Relaxed structures from a DFT study of interstitial F in ZnO (P63mc)

They can include metastable forms and reference structures, such as a clean host or a free molecule. Learned potentials proposed many of the starting structures, and made any amorphous part.

A periodic cell (FO36Zn36, charge -1), relaxed in r2SCAN:
73
Lattice="9.7064 0 0 4.8532 8.406 0 0 0 10.4233" pbc="T T T"
Zn 6.503 1.863 0.001
Zn 4.867 4.699 0.001
O 9.699 1.948 1.862
O 6.537 7.422 1.86
O 12.861 7.42 1.869
O 3.226 1.857 1.97
O 6.474 1.855 1.972
O 4.848 4.67 1.972
O 8.081 4.662 1.964
O 11.32 4.66 1.964
O 9.699 7.466 1.964
Zn 1.596 0.917 2.591
Zn 4.848 0.926 2.596
Zn 8.101 0.913 2.6
Zn 3.23 3.725 2.596
Zn 6.463 3.724 2.595
Zn 9.698 3.731 2.592
Zn 4.845 6.544 2.607
Zn 8.081 6.529 2.589
Zn 11.31 6.525 2.589
F 4.863 8.403 3.427
O 4.866 0.939 4.566
O 3.246 3.741 4.566
O 6.482 3.739 4.566
O 9.717 3.735 4.568
O 8.091 6.549 4.566
O 11.34 6.546 4.566
O 1.75 1.012 4.67
O 7.98 1.009 4.672
O 4.863 6.399 4.677
Zn 9.72 1.826 5.144
Zn 6.438 7.505 5.143
Zn 12.994 7.501 5.147
Zn 8.097 4.676 5.175
Zn 11.34 4.675 5.177
Zn 9.718 7.481 5.176
Zn 3.316 1.912 5.262
Zn 6.419 1.911 5.263
Zn 4.866 4.595 5.266
O 9.7 1.862 7.149
O 6.464 7.464 7.148
O 3.258 1.875 7.235
O 6.439 1.875 7.236
O 4.848 4.629 7.238
O 8.074 4.658 7.155
O 11.326 4.657 7.157
O 9.7 7.472 7.156
O 12.932 7.462 7.151
Zn 1.611 0.925 7.757
Zn 8.082 0.923 7.76
Zn 9.698 3.725 7.767
Zn 4.844 6.528 7.757
Zn 8.077 6.53 7.767
Zn 11.316 6.528 7.771
Zn 4.847 0.906 7.857
Zn 3.213 3.734 7.857
Zn 6.479 3.734 7.858
O 1.632 0.942 9.734
O 8.097 0.94 9.737
O 9.717 3.764 9.735
O 4.862 6.54 9.735
O 8.117 6.533 9.734
O 11.316 6.532 9.739
O 4.865 0.934 9.822
O 3.243 3.744 9.823
O 6.487 3.743 9.823
Zn 3.23 1.863 10.421
Zn 9.719 1.885 10.354
Zn 8.116 4.686 10.417
Zn 11.322 4.684 10.417
Zn 6.49 7.474 10.353
Zn 9.718 7.461 10.417
Zn 12.947 7.473 10.361

A periodic cell (FO36Zn36, charge +1), relaxed in r2SCAN:
73
Lattice="9.7064 0 0 4.8532 8.406 0 0 0 10.4233" pbc="T T T"
Zn 4.861 4.672 0.001
O 9.818 2.423 1.483
O 3.241 1.895 1.966
O 6.467 1.893 1.964
O 4.854 4.671 1.974
O 8.059 4.705 1.959
O 11.353 4.712 1.955
O 6.493 7.431 1.963
O 12.912 7.426 1.967
O 9.703 7.501 1.981
F 9.666 1.165 2.425
Zn 4.849 0.964 2.595
Zn 3.234 3.761 2.606
Zn 6.466 3.758 2.61
Zn 4.85 6.533 2.594
Zn 8.11 6.531 2.614
Zn 11.291 6.529 2.612
Zn 9.703 3.976 2.662
Zn 1.969 0.733 2.767
Zn 7.694 0.71 2.792
O 4.855 0.945 4.567
O 3.237 3.741 4.575
O 6.473 3.74 4.578
O 9.707 3.727 4.573
O 4.85 6.549 4.568
O 8.097 6.543 4.583
O 11.314 6.545 4.579
O 1.654 0.921 4.66
O 8.043 0.917 4.673
Zn 9.704 1.852 5.205
Zn 4.857 4.681 5.206
Zn 8.079 4.677 5.214
Zn 11.34 4.678 5.209
Zn 9.708 7.49 5.227
Zn 3.274 1.902 5.261
Zn 6.431 1.905 5.271
Zn 6.468 7.428 5.255
Zn 12.944 7.425 5.263
O 3.255 1.886 7.211
O 6.449 1.883 7.221
O 9.707 1.871 7.194
O 4.851 4.676 7.176
O 8.076 4.677 7.176
O 11.334 4.677 7.171
O 6.464 7.446 7.207
O 12.935 7.447 7.213
O 9.7 7.481 7.193
Zn 9.706 3.77 7.745
Zn 1.648 0.914 7.753
Zn 8.06 0.917 7.758
Zn 3.24 3.754 7.826
Zn 6.459 3.753 7.828
Zn 4.846 6.526 7.841
Zn 8.093 6.536 7.83
Zn 11.302 6.533 7.827
Zn 4.848 0.929 7.851
O 1.657 0.906 9.734
O 8.072 0.916 9.746
O 9.719 3.8 9.735
O 4.859 0.951 9.82
O 3.241 3.744 9.795
O 6.481 3.747 9.797
O 4.858 6.542 9.811
O 8.104 6.548 9.795
O 11.322 6.554 9.793
Zn 9.719 1.867 10.024
Zn 3.223 1.881 10.404
Zn 6.492 1.884 10.402
Zn 8.091 4.686 10.408
Zn 11.349 4.693 10.402
Zn 6.484 7.471 10.409
Zn 9.712 7.486 10.419
Zn 12.944 7.473 10.412

A periodic cell (FO36Zn36, charge +1), relaxed in r2SCAN:
73
Lattice="9.7064 0 0 4.8532 8.406 0 0 0 10.4233" pbc="T T T"
Zn 4.843 4.667 0.011
Zn 9.696 7.464 0.008
O 6.46 1.855 1.936
O 9.768 1.896 1.877
O 12.922 7.429 1.896
O 3.245 1.871 1.964
O 4.845 4.658 1.979
O 8.08 4.664 1.968
O 11.323 4.664 1.963
O 6.459 7.465 1.968
O 9.688 7.466 1.98
Zn 8.124 0.929 2.239
Zn 1.633 0.927 2.557
Zn 4.851 0.926 2.579
Zn 3.223 3.73 2.588
Zn 6.466 3.718 2.554
Zn 9.701 3.735 2.566
Zn 4.832 6.535 2.555
Zn 8.07 6.527 2.598
Zn 11.308 6.53 2.567
O 8.647 0.935 4.18
O 1.609 0.928 4.541
O 6.463 3.74 4.541
O 9.68 3.752 4.547
O 4.859 6.516 4.541
O 11.269 6.473 4.549
O 4.748 0.923 4.563
O 3.231 3.737 4.574
O 8.059 6.533 4.572
F 7.285 0.572 4.798
Zn 3.166 1.876 5.201
Zn 11.297 4.628 5.198
Zn 4.849 4.675 5.188
Zn 8.072 4.679 5.195
Zn 6.455 7.478 5.193
Zn 9.68 7.456 5.19
Zn 9.862 1.981 5.291
Zn 12.925 7.063 5.328
Zn 6.022 2.103 5.391
O 3.205 1.868 7.169
O 9.675 1.866 7.198
O 4.833 4.661 7.159
O 8.064 4.666 7.163
O 11.31 4.658 7.167
O 12.927 7.442 7.215
O 6.452 7.469 7.163
O 9.687 7.462 7.161
O 6.408 1.887 7.253
Zn 1.602 0.913 7.815
Zn 4.78 0.891 7.843
Zn 8.043 0.922 7.789
Zn 3.215 3.73 7.822
Zn 9.678 3.758 7.812
Zn 4.87 6.518 7.832
Zn 8.067 6.531 7.805
Zn 11.269 6.514 7.828
Zn 6.456 3.781 7.856
O 1.633 0.92 9.772
O 4.835 0.919 9.794
O 8.085 0.93 9.773
O 3.234 3.737 9.786
O 6.468 3.749 9.807
O 9.702 3.755 9.769
O 4.869 6.524 9.785
O 8.086 6.537 9.775
O 11.298 6.526 9.781
Zn 9.733 1.883 10.327
Zn 12.936 7.437 10.338
Zn 3.232 1.873 10.42
Zn 6.446 1.873 10.366
Zn 8.094 4.68 10.421
Zn 11.323 4.664 10.421
Zn 6.479 7.468 10.421

A periodic cell (FO36Zn36, charge +1), relaxed in r2SCAN:
73
Lattice="9.7064 0 0 4.8532 8.406 0 0 0 10.4233" pbc="T T T"
Zn 4.851 4.68 0.011
O 9.202 2.24 1.704
O 6.395 1.913 1.942
O 8.049 4.658 1.934
O 3.266 1.879 1.968
O 4.829 4.7 1.983
O 11.333 4.656 1.965
O 6.543 7.388 1.974
O 9.73 7.466 1.986
O 12.938 7.478 1.966
F 9.982 1.163 2.471
Zn 4.873 0.926 2.607
Zn 3.242 3.739 2.62
Zn 6.43 3.763 2.608
Zn 8.155 6.466 2.613
Zn 11.346 6.51 2.603
Zn 4.862 6.565 2.608
Zn 7.757 0.816 2.705
Zn 9.691 3.936 2.667
Zn 2.158 0.62 2.848
O 4.872 0.93 4.576
O 8.081 0.936 4.605
O 3.252 3.73 4.586
O 6.481 3.738 4.576
O 9.731 3.708 4.587
O 8.122 6.517 4.58
O 11.343 6.532 4.571
O 4.873 6.553 4.579
O 1.719 0.884 4.698
Zn 9.754 1.825 5.192
Zn 6.467 1.893 5.249
Zn 8.099 4.649 5.226
Zn 4.867 4.684 5.207
Zn 11.353 4.672 5.223
Zn 9.735 7.469 5.22
Zn 12.959 7.454 5.231
Zn 3.312 1.905 5.296
Zn 6.499 7.396 5.285
O 3.241 1.874 7.244
O 6.447 1.875 7.203
O 9.705 1.853 7.175
O 4.848 4.675 7.178
O 8.076 4.666 7.186
O 11.331 4.669 7.185
O 6.475 7.451 7.235
O 9.713 7.469 7.185
O 12.939 7.452 7.19
Zn 1.621 0.919 7.807
Zn 4.851 0.915 7.84
Zn 8.062 0.917 7.762
Zn 6.453 3.742 7.822
Zn 9.704 3.738 7.76
Zn 3.24 3.75 7.836
Zn 4.844 6.527 7.838
Zn 8.109 6.527 7.827
Zn 11.318 6.53 7.829
O 8.046 0.923 9.741
O 9.702 3.785 9.742
O 1.593 0.945 9.807
O 4.835 0.932 9.807
O 3.237 3.743 9.806
O 6.46 3.748 9.791
O 4.861 6.548 9.81
O 11.329 6.543 9.801
O 8.1 6.561 9.795
Zn 9.668 1.895 10.175
Zn 3.223 1.877 10.407
Zn 6.454 1.881 10.387
Zn 8.073 4.694 10.38
Zn 11.33 4.677 10.406
Zn 6.482 7.479 10.42
Zn 9.719 7.477 10.422
Zn 12.949 7.481 10.405

A periodic cell (FO36Zn36, charge -1), relaxed in r2SCAN:
73
Lattice="9.7064 0 0 4.8532 8.406 0 0 0 10.4233" pbc="T T T"
Zn 6.468 1.887 0.025
Zn 9.668 1.906 0.011
Zn 12.907 7.52 0.007
Zn 8.085 4.638 0.107
Zn 11.344 4.684 0.054
Zn 9.748 7.522 0.106
O 6.478 7.476 1.894
O 3.292 1.906 1.961
O 6.47 1.877 2
O 9.659 1.903 1.984
O 4.853 4.613 1.961
O 11.327 4.678 2.034
O 12.897 7.508 1.981
O 8.087 4.647 2.078
O 9.734 7.5 2.079
Zn 1.623 0.97 2.409
Zn 4.829 6.523 2.412
Zn 8.084 6.55 2.544
Zn 8.082 0.943 2.652
Zn 4.856 0.966 2.666
Zn 3.236 3.738 2.653
Zn 6.452 3.728 2.661
Zn 9.721 3.728 2.688
Zn 11.344 6.542 2.687
O 1.687 1.041 4.373
O 4.817 6.45 4.376
O 4.873 0.949 4.636
O 8.088 0.958 4.611
O 3.243 3.75 4.622
O 6.491 3.746 4.631
O 8.088 6.559 4.576
O 9.725 3.736 4.654
O 11.353 6.558 4.654
Zn 6.433 7.515 4.798
Zn 3.232 1.871 5.215
Zn 4.868 4.698 5.21
Zn 8.111 4.691 5.248
Zn 9.719 7.48 5.244
Zn 9.771 1.822 5.263
Zn 6.496 1.881 5.262
Zn 11.34 4.687 5.264
Zn 13.041 7.477 5.263
F 5.233 8.212 6.158
O 3.19 1.865 7.192
O 6.44 1.897 7.233
O 4.841 4.726 7.19
O 8.083 4.697 7.217
O 11.313 4.689 7.233
O 9.695 7.481 7.213
O 9.675 1.984 7.272
O 12.846 7.46 7.267
Zn 4.816 0.941 7.827
Zn 8.088 0.945 7.805
Zn 3.23 3.745 7.802
Zn 6.457 3.778 7.828
Zn 1.549 0.933 7.862
Zn 9.694 3.797 7.898
Zn 11.282 6.536 7.894
Zn 4.828 6.602 7.871
Zn 8.189 6.496 7.97
O 6.56 7.427 8.055
O 4.864 0.945 9.804
O 8.068 0.967 9.793
O 6.482 3.747 9.806
O 3.227 3.758 9.775
O 1.608 1.052 9.907
O 9.712 3.778 9.863
O 4.763 6.516 9.911
O 11.306 6.544 9.86
O 8.217 6.483 9.985
Zn 6.496 7.481 10.21
Zn 3.261 1.907 10.415
Zn 4.849 4.656 10.415

A periodic cell (FO70Zn70, charge -1), relaxed in r2SCAN:
141
Lattice="9.7064 5.604 -5.2116 3.2355 11.208 5.2116 11.3242 -2.802 5.2116" pbc="T T T"
O 8.012 4.626 -3.314
O 11.407 4.622 -3.313
O 9.705 7.569 -3.312
Zn 6.456 3.728 -2.61
Zn 9.71 3.757 -2.578
Zn 8.109 6.529 -2.579
Zn 11.308 6.53 -2.59
F 9.715 5.607 -1.745
O 1.622 0.937 -0.66
O 6.486 3.744 -0.63
O 12.939 3.749 -0.639
O 16.18 3.736 -0.628
O 14.614 6.55 -0.632
O 9.714 9.335 -0.638
O 12.978 9.386 -0.632
O 11.323 12.149 -0.628
O 9.712 3.576 -0.511
O 7.955 6.623 -0.512
O 11.474 6.629 -0.513
Zn 9.699 1.755 0.045
Zn 3.225 1.862 0.001
Zn 6.481 1.88 -0.007
Zn 12.935 1.888 -0.012
Zn 17.812 4.649 0.011
Zn 4.869 4.673 -0.007
Zn 8.145 4.703 -0.04
Zn 11.282 4.707 -0.046
Zn 14.553 4.683 -0.013
Zn 9.714 7.424 -0.042
Zn 6.371 7.522 0.045
Zn 16.22 7.481 0.001
Zn 8.1 10.263 -0.009
Zn 11.33 10.267 -0.013
Zn 14.588 10.307 0.001
Zn 12.933 13.102 0.01
Zn 13.05 7.538 0.054
O 4.884 -0.93 1.973
O 9.692 1.824 2.02
O 3.228 1.865 1.978
O 6.47 1.87 1.974
O 12.941 1.873 1.965
O 16.157 1.867 1.972
O 1.636 4.696 1.973
O 4.854 4.669 1.974
O 8.094 4.674 1.967
O 11.323 4.675 1.963
O 14.565 4.673 1.968
O 17.804 4.663 1.985
O 6.426 7.483 2.02
O 9.709 7.471 1.966
O 12.985 7.497 2.034
O 16.198 7.477 1.979
O 19.406 7.497 1.962
O 8.092 10.273 1.967
O 11.329 10.278 1.969
O 14.574 10.289 1.978
O 17.799 10.277 1.956
O 9.694 13.06 1.972
O 12.941 13.088 1.985
O 16.195 13.058 1.962
Zn 4.845 0.938 2.601
Zn 8.064 0.912 2.618
Zn 11.333 0.93 2.596
Zn 14.551 0.937 2.607
Zn 3.234 3.729 2.601
Zn 6.484 3.744 2.587
Zn 9.71 3.721 2.561
Zn 12.934 3.748 2.584
Zn 16.184 3.733 2.6
Zn 4.822 6.528 2.618
Zn 8.077 6.548 2.562
Zn 11.338 6.546 2.568
Zn 14.589 6.532 2.608
Zn 17.817 6.53 2.604
Zn 21.033 6.567 2.592
Zn 9.712 9.329 2.586
Zn 16.189 9.346 2.597
Zn 19.407 9.349 2.604
Zn 6.471 9.351 2.596
Zn 12.951 9.369 2.609
Zn 8.086 12.135 2.607
Zn 17.799 12.133 2.604
Zn 11.325 12.151 2.6
Zn 14.563 12.164 2.605
Zn 16.203 14.932 2.591
O 9.709 -1.871 4.547
O 3.234 9.344 4.546
O 21.009 12.132 4.541
O 8.107 0.914 4.592
O 14.566 0.931 4.583
O 11.339 0.95 4.56
O 6.48 3.742 4.574
O 9.703 3.731 4.554
O 12.925 3.735 4.565
O 16.129 3.735 4.575
O 8.083 6.537 4.555
O 11.321 6.536 4.562
O 14.562 6.536 4.587
O 4.845 6.564 4.592
O 17.781 6.571 4.579
O 6.492 9.345 4.56
O 9.696 9.326 4.567
O 12.941 9.343 4.587
O 16.191 9.348 4.573
O 19.414 9.339 4.579
O 8.089 12.149 4.584
O 11.298 12.1 4.575
O 14.58 12.113 4.579
O 17.793 12.147 4.579
Zn 11.326 -0.927 5.181
Zn 9.72 1.867 5.193
Zn 12.947 1.87 5.208
Zn 8.101 4.677 5.184
Zn 11.309 4.667 5.189
Zn 14.528 4.667 5.207
Zn 6.477 7.485 5.194
Zn 9.697 7.46 5.189
Zn 12.937 7.468 5.186
Zn 16.169 7.488 5.202
Zn 11.305 10.247 5.208
Zn 4.86 10.273 5.181
Zn 8.092 10.278 5.208
Zn 14.569 10.259 5.203
Zn 17.805 10.282 5.212
Zn 21.03 10.283 5.21
Zn 19.417 13.076 5.21
Zn 22.638 13.07 5.177
O 11.317 4.668 7.168
O 14.547 4.675 7.181
O 9.7 7.467 7.168
O 12.937 7.469 7.163
O 16.177 7.479 7.174
O 11.321 10.261 7.181
O 14.564 10.271 7.175
O 17.799 10.278 7.184
Zn 12.933 3.75 7.818
Zn 11.318 6.535 7.785
Zn 14.559 6.543 7.792
Zn 9.713 9.326 7.818
Zn 12.946 9.337 7.792
Zn 16.18 9.342 7.799

A periodic cell (FO36Zn36, charge +1), relaxed in HSE06:
73
Lattice="9.7064 0 0 4.8532 8.406 0 0 0 10.4233" pbc="T T T"
Zn 4.858 4.67 0.003
O 9.819 2.393 1.519
O 3.243 1.892 1.964
O 6.463 1.893 1.964
O 4.852 4.674 1.978
O 8.063 4.703 1.964
O 11.35 4.718 1.96
O 6.487 7.445 1.967
O 12.921 7.444 1.973
O 9.702 7.5 1.985
F 9.676 1.242 2.404
Zn 4.849 0.964 2.589
Zn 3.232 3.761 2.601
Zn 6.465 3.761 2.607
Zn 4.851 6.534 2.599
Zn 8.103 6.532 2.604
Zn 11.301 6.537 2.608
Zn 9.707 4.007 2.691
Zn 1.994 0.727 2.779
Zn 7.687 0.717 2.796
O 4.855 0.945 4.564
O 3.238 3.745 4.573
O 6.47 3.743 4.578
O 9.707 3.725 4.594
O 4.854 6.545 4.572
O 8.099 6.541 4.576
O 11.315 6.543 4.58
O 1.653 0.92 4.658
O 8.05 0.917 4.669
Zn 3.275 1.906 5.249
Zn 9.706 1.851 5.219
Zn 4.854 4.68 5.212
Zn 8.073 4.679 5.218
Zn 11.343 4.679 5.218
Zn 6.473 7.425 5.246
Zn 9.707 7.488 5.22
Zn 6.431 1.906 5.26
Zn 12.945 7.422 5.253
O 3.254 1.882 7.202
O 6.448 1.881 7.211
O 9.704 1.861 7.207
O 4.852 4.673 7.184
O 8.074 4.678 7.177
O 11.338 4.68 7.176
O 6.47 7.441 7.199
O 12.942 7.444 7.205
O 9.704 7.481 7.19
Zn 1.652 0.907 7.747
Zn 9.706 3.771 7.742
Zn 8.051 0.909 7.757
Zn 3.24 3.749 7.827
Zn 6.463 3.75 7.829
Zn 4.852 6.524 7.844
Zn 8.099 6.535 7.829
Zn 11.309 6.538 7.829
Zn 4.848 0.928 7.85
O 1.652 0.906 9.732
O 8.065 0.914 9.749
O 9.715 3.792 9.72
O 4.854 0.945 9.82
O 3.237 3.744 9.8
O 6.478 3.744 9.802
O 4.855 6.54 9.816
O 8.101 6.542 9.8
O 11.32 6.55 9.799
Zn 9.712 1.865 10.002
Zn 3.222 1.879 10.396
Zn 6.483 1.879 10.396
Zn 8.098 4.674 10.405
Zn 11.33 4.683 10.401
Zn 6.481 7.467 10.403
Zn 9.709 7.481 10.42
Zn 12.94 7.47 10.409

A periodic cell (FO36Zn36, charge -1), relaxed in HSE06:
73
Lattice="9.7064 0 0 4.8532 8.406 0 0 0 10.4233" pbc="T T T"
Zn 3.225 1.859 -0.001
Zn 6.494 1.859 0.001
Zn 4.859 4.692 0
O 9.706 1.956 1.861
O 6.552 7.422 1.86
O 12.865 7.424 1.867
O 3.227 1.859 1.973
O 6.482 1.859 1.974
O 4.854 4.679 1.974
O 8.087 4.665 1.961
O 11.327 4.665 1.962
O 9.707 7.472 1.961
Zn 1.593 0.915 2.598
Zn 4.854 0.932 2.595
Zn 8.114 0.915 2.604
Zn 3.238 3.731 2.595
Zn 6.469 3.73 2.595
Zn 9.706 3.738 2.587
Zn 8.094 6.531 2.586
Zn 11.318 6.53 2.585
Zn 4.854 6.562 2.606
F 4.858 8.403 3.426
O 4.857 0.936 4.571
O 3.242 3.734 4.571
O 6.472 3.734 4.571
O 9.71 3.732 4.567
O 8.088 6.541 4.566
O 11.33 6.539 4.566
O 1.741 1.005 4.68
O 7.974 1.002 4.681
O 4.856 6.398 4.682
Zn 9.711 1.823 5.146
Zn 6.433 7.498 5.144
Zn 12.985 7.494 5.147
Zn 8.087 4.668 5.175
Zn 11.335 4.667 5.176
Zn 9.71 7.478 5.176
Zn 3.3 1.903 5.259
Zn 6.416 1.903 5.26
Zn 4.858 4.599 5.261
O 3.264 1.881 7.235
O 6.444 1.88 7.235
O 9.707 1.867 7.155
O 4.854 4.633 7.236
O 8.08 4.662 7.158
O 11.333 4.662 7.16
O 6.472 7.468 7.154
O 9.707 7.478 7.159
O 12.939 7.467 7.156
Zn 1.62 0.932 7.755
Zn 8.086 0.93 7.757
Zn 9.705 3.731 7.765
Zn 4.852 6.531 7.755
Zn 8.086 6.534 7.764
Zn 11.323 6.534 7.768
Zn 4.853 0.914 7.851
Zn 3.222 3.739 7.852
Zn 6.484 3.739 7.852
O 1.627 0.938 9.737
O 8.089 0.936 9.738
O 9.711 3.759 9.736
O 4.857 6.533 9.737
O 8.112 6.527 9.736
O 11.31 6.528 9.74
O 4.858 0.93 9.82
O 3.236 3.739 9.821
O 6.479 3.738 9.821
Zn 9.712 1.88 10.354
Zn 8.107 4.679 10.414
Zn 11.317 4.678 10.413
Zn 6.485 7.468 10.353
Zn 9.712 7.458 10.413
Zn 12.94 7.468 10.359

A periodic cell (FO36Zn36, net moment 1 μB), relaxed in HSE06:
73
Lattice="9.7064 0 0 4.8532 8.406 0 0 0 10.4233" pbc="T T T"
Zn 6.476 1.866 0.006
Zn 4.857 4.669 0.005
Zn 12.934 7.466 0.003
O 9.637 1.933 1.768
O 6.493 7.387 1.784
O 3.227 1.861 1.918
O 6.475 1.857 1.974
O 4.849 4.673 1.974
O 8.081 4.664 1.966
O 11.319 4.671 1.961
O 9.708 7.463 1.962
O 12.954 7.476 1.977
Zn 1.566 0.909 2.087
Zn 4.849 0.928 2.559
Zn 8.141 0.946 2.605
Zn 3.231 3.731 2.559
Zn 6.462 3.726 2.579
Zn 9.702 3.717 2.552
Zn 8.074 6.54 2.554
Zn 11.333 6.54 2.582
Zn 4.89 6.568 2.599
F 0.692 0.443 3.767
O 4.858 0.924 4.538
O 3.234 3.745 4.539
O 9.704 3.688 4.54
O 8.055 6.548 4.542
O 8.02 0.94 4.593
O 6.462 3.731 4.558
O 4.836 6.486 4.588
O 11.299 6.52 4.557
Zn 8.089 4.662 5.146
Zn 6.452 1.877 5.198
Zn 4.854 4.656 5.197
Zn 11.309 4.653 5.168
Zn 9.688 7.466 5.17
Zn 12.928 7.462 5.158
Zn 9.628 1.864 5.255
Zn 3.447 1.99 5.287
Zn 6.442 7.389 5.264
O 1.802 1.012 5.475
O 8.062 4.649 7.121
O 11.308 4.659 7.146
O 12.908 7.446 7.14
O 9.693 7.456 7.149
O 6.428 1.864 7.17
O 4.831 4.633 7.168
O 3.277 1.887 7.277
O 9.621 1.872 7.253
O 6.439 7.383 7.264
Zn 1.593 0.912 7.707
Zn 4.87 0.886 7.838
Zn 8.021 0.892 7.784
Zn 6.458 3.725 7.802
Zn 3.207 3.768 7.835
Zn 9.679 3.753 7.772
Zn 4.787 6.496 7.792
Zn 8.098 6.495 7.781
Zn 11.303 6.52 7.791
O 1.613 0.927 9.733
O 9.701 3.78 9.737
O 8.126 6.506 9.745
O 4.865 0.915 9.801
O 8.041 0.902 9.75
O 6.466 3.73 9.78
O 3.228 3.751 9.799
O 4.806 6.51 9.758
O 11.323 6.534 9.768
Zn 9.658 1.888 10.227
Zn 6.468 7.417 10.238
Zn 3.244 1.87 10.323
Zn 8.083 4.661 10.417
Zn 11.31 4.676 10.41
Zn 9.709 7.452 10.412

A periodic cell (FO36Zn36, charge +1), relaxed in DD-RSH-CAM:
73
Lattice="9.7064 0 0 4.8532 8.406 0 0 0 10.4233" pbc="T T T"
Zn 4.857 4.667 0.001
O 9.811 2.394 1.516
O 3.241 1.885 1.971
O 6.465 1.885 1.971
O 4.852 4.673 1.979
O 8.065 4.704 1.969
O 11.348 4.717 1.965
O 6.486 7.45 1.97
O 12.923 7.449 1.975
O 9.703 7.497 1.988
F 9.68 1.272 2.395
Zn 4.849 0.961 2.589
Zn 3.233 3.758 2.599
Zn 6.466 3.758 2.605
Zn 4.851 6.532 2.598
Zn 8.098 6.535 2.599
Zn 11.308 6.539 2.603
Zn 9.708 4.014 2.694
Zn 1.963 0.74 2.773
Zn 7.72 0.731 2.788
O 4.855 0.942 4.566
O 3.238 3.743 4.574
O 6.469 3.741 4.579
O 9.707 3.726 4.599
O 4.854 6.543 4.574
O 8.098 6.541 4.574
O 11.317 6.543 4.578
O 1.65 0.921 4.658
O 8.053 0.919 4.668
Zn 3.273 1.902 5.246
Zn 9.706 1.853 5.231
Zn 4.854 4.677 5.211
Zn 8.07 4.679 5.217
Zn 11.346 4.68 5.217
Zn 6.472 7.426 5.244
Zn 9.707 7.484 5.219
Zn 6.433 1.902 5.255
Zn 12.944 7.424 5.25
O 3.255 1.88 7.2
O 6.449 1.88 7.208
O 9.704 1.862 7.222
O 4.852 4.671 7.186
O 8.073 4.678 7.176
O 11.34 4.681 7.175
O 6.471 7.442 7.198
O 12.941 7.445 7.204
O 9.704 7.479 7.192
Zn 9.707 3.777 7.743
Zn 1.656 0.906 7.75
Zn 4.85 0.929 7.847
Zn 8.048 0.907 7.759
Zn 3.24 3.746 7.826
Zn 6.463 3.748 7.828
Zn 4.853 6.524 7.839
Zn 8.098 6.535 7.829
Zn 11.311 6.537 7.828
O 1.652 0.906 9.735
O 8.065 0.914 9.75
O 9.714 3.792 9.719
O 4.853 0.941 9.821
O 3.235 3.741 9.802
O 6.478 3.741 9.803
O 4.854 6.538 9.815
O 8.099 6.541 9.802
O 11.32 6.548 9.8
Zn 9.712 1.867 9.987
Zn 3.224 1.876 10.4
Zn 6.481 1.876 10.399
Zn 8.097 4.672 10.405
Zn 11.328 4.68 10.402
Zn 6.479 7.465 10.402
Zn 9.708 7.478 10.421
Zn 12.94 7.468 10.407

A periodic cell (FO36Zn36, charge -1), relaxed in DD-RSH-CAM:
73
Lattice="9.7064 0 0 4.8532 8.406 0 0 0 10.4233" pbc="T T T"
Zn 3.224 1.859 0
Zn 6.492 1.858 0.001
Zn 4.858 4.69 0
O 9.707 1.958 1.863
O 6.555 7.422 1.862
O 12.864 7.424 1.867
O 3.218 1.854 1.976
O 6.491 1.855 1.976
O 4.855 4.69 1.976
O 8.088 4.666 1.961
O 11.328 4.666 1.961
O 9.708 7.473 1.961
Zn 1.577 0.906 2.606
Zn 4.854 0.936 2.594
Zn 8.131 0.907 2.611
Zn 3.241 3.731 2.594
Zn 6.468 3.73 2.594
Zn 9.707 3.741 2.584
Zn 8.097 6.531 2.583
Zn 11.318 6.531 2.583
Zn 4.855 6.582 2.612
F 4.858 8.403 3.429
O 4.857 0.94 4.573
O 3.245 3.732 4.573
O 6.468 3.731 4.573
O 9.709 3.734 4.566
O 8.089 6.538 4.566
O 11.327 6.537 4.565
O 1.733 1 4.683
O 7.981 0.997 4.683
O 4.855 6.406 4.684
Zn 9.71 1.824 5.146
Zn 6.434 7.496 5.144
Zn 12.981 7.492 5.147
Zn 8.084 4.665 5.175
Zn 11.336 4.664 5.176
Zn 9.709 7.481 5.175
Zn 3.29 1.897 5.252
Zn 6.425 1.896 5.252
Zn 4.857 4.609 5.253
O 3.265 1.882 7.23
O 6.445 1.881 7.23
O 9.707 1.867 7.158
O 4.855 4.635 7.23
O 8.081 4.662 7.16
O 11.334 4.663 7.161
O 6.473 7.469 7.157
O 9.707 7.479 7.161
O 12.94 7.468 7.158
Zn 1.622 0.933 7.755
Zn 4.854 0.919 7.847
Zn 8.086 0.932 7.756
Zn 3.226 3.739 7.848
Zn 6.481 3.738 7.848
Zn 9.706 3.732 7.765
Zn 4.853 6.531 7.754
Zn 8.088 6.535 7.765
Zn 11.325 6.535 7.768
O 1.626 0.937 9.739
O 8.088 0.935 9.74
O 9.71 3.757 9.739
O 4.856 6.532 9.738
O 8.111 6.526 9.738
O 11.309 6.527 9.742
O 4.857 0.93 9.818
O 3.236 3.737 9.819
O 6.478 3.737 9.819
Zn 9.711 1.879 10.355
Zn 8.103 4.676 10.411
Zn 11.318 4.676 10.411
Zn 6.484 7.467 10.354
Zn 9.71 7.46 10.41
Zn 12.938 7.467 10.358
